Relaxed structures: MgCdSSe

In MgCdSSe, a fraction x of the Se atoms was replaced by Te. Every composition used one cell of 16 atoms with 4 of these sites, and the atoms and the lattice relaxed.

Mg2Cd2S2TeSe (Cmm2), relaxed in PBEsol:
{"group": "Cmm2", "cell": {"a": 8.488, "b": 8.507, "c": 5.929}, "sites": [["Cd", "4d", 0.2441, 0.5, 0.7717], ["Mg", "4e", 0, 0.2626, 0.2251], ["S", "4c", 0.25, 0.25, 0.0108], ["Se", "2b", 0, 0.5, 0.4951], ["Te", "2a", 0, 0, 0.4896]]}

MgCdSTe (Pmm2), relaxed in PBEsol:
{"group": "Pmm2", "cell": {"a": 4.33, "b": 4.341, "c": 6.014}, "sites": [["Cd", "1b", 0, 0.5, 0.2193], ["Mg", "1c", 0.5, 0, 0.7876], ["S", "1d", 0.5, 0.5, 0.9886], ["Te", "1a", 0, 0, 0.5045]]}
